Relaxed structures: Cd3ZnSe4

Biaxial strain was applied to Cd3ZnSe4 in the (010) plane. Positive strain is tensile. Indices refer to the conventional cell of the ordered crystal (Cm). On the hexagonal axes of the simpler crystal in which Zn and Cd aren't told apart, (010) is of the type {11-20}. The atoms and the rest of the lattice relaxed, so that the only stress is the imposed one.

Cd3ZnSe4 (Cm), -2% biaxial strain in the (010) plane, relaxed in PBEsol (VASP):
{"group": "Cm", "cell": {"a": 15.33, "b": 4.313, "c": 7.173, "beta": 117.73}, "sites": [["Cd", "2a", 0.0057, 0.5, 0.8422], ["Cd", "2a", 0.2536, 0.5, 0.4188], ["Cd", "2a", 0.4934, 0.5, 0.3299], ["Se", "2a", 0.0616, 0.5, 0.2425], ["Se", "2a", 0.0702, 0, 0.7411], ["Se", "2a", 0.3012, 0.5, 0.1101], ["Se", "2a", 0.3125, 0, 0.6536], ["Zn", "2a", 0.25, 0, 0.9102]]}

Cd3ZnSe4 (Cm), -1% biaxial strain in the (010) plane, relaxed in PBEsol (VASP):
{"group": "Cm", "cell": {"a": 15.486, "b": 4.262, "c": 7.246, "beta": 117.73}, "sites": [["Cd", "2a", 0.0048, 0.5, 0.8389], ["Cd", "2a", 0.2524, 0.5, 0.4198], ["Cd", "2a", 0.4931, 0.5, 0.3284], ["Se", "2a", 0.0619, 0.5, 0.2369], ["Se", "2a", 0.0711, 0, 0.737], ["Se", "2a", 0.302, 0.5, 0.1162], ["Se", "2a", 0.3131, 0, 0.6587], ["Zn", "2a", 0.25, 0, 0.9124]]}

Cd3ZnSe4 (Cm), +1% biaxial strain in the (010) plane, relaxed in PBEsol (VASP):
{"group": "Cm", "cell": {"a": 15.799, "b": 4.171, "c": 7.393, "beta": 117.73}, "sites": [["Cd", "2a", 0.0033, 0.5, 0.8355], ["Cd", "2a", 0.2505, 0.5, 0.4198], ["Cd", "2a", 0.4927, 0.5, 0.3272], ["Se", "2a", 0.0626, 0.5, 0.2294], ["Se", "2a", 0.0723, 0, 0.7312], ["Se", "2a", 0.3034, 0.5, 0.125], ["Se", "2a", 0.3139, 0, 0.6661], ["Zn", "2a", 0.2496, 0, 0.9142]]}

Cd3ZnSe4 (Cm), +2% biaxial strain in the (010) plane, relaxed in PBEsol (VASP):
{"group": "Cm", "cell": {"a": 15.955, "b": 4.131, "c": 7.466, "beta": 117.73}, "sites": [["Cd", "2a", 0.0025, 0.5, 0.8347], ["Cd", "2a", 0.2498, 0.5, 0.419], ["Cd", "2a", 0.4928, 0.5, 0.3276], ["Se", "2a", 0.0629, 0.5, 0.2268], ["Se", "2a", 0.0727, 0, 0.7293], ["Se", "2a", 0.3041, 0.5, 0.1282], ["Se", "2a", 0.3141, 0, 0.6685], ["Zn", "2a", 0.2493, 0, 0.9143]]}

Cd3ZnSe4 (Cm), +2% biaxial strain in the (010) plane, other dimensions held, relaxed in PBEsol (VASP):
{"group": "Cm", "cell": {"a": 15.955, "b": 4.215, "c": 7.466, "beta": 117.73}, "sites": [["Cd", "2a", 0.0032, 0.5, 0.8358], ["Cd", "2a", 0.2504, 0.5, 0.4193], ["Cd", "2a", 0.4935, 0.5, 0.328], ["Se", "2a", 0.0625, 0.5, 0.2293], ["Se", "2a", 0.0719, 0, 0.7318], ["Se", "2a", 0.3039, 0.5, 0.1252], ["Se", "2a", 0.3135, 0, 0.665], ["Zn", "2a", 0.2494, 0, 0.9138]]}
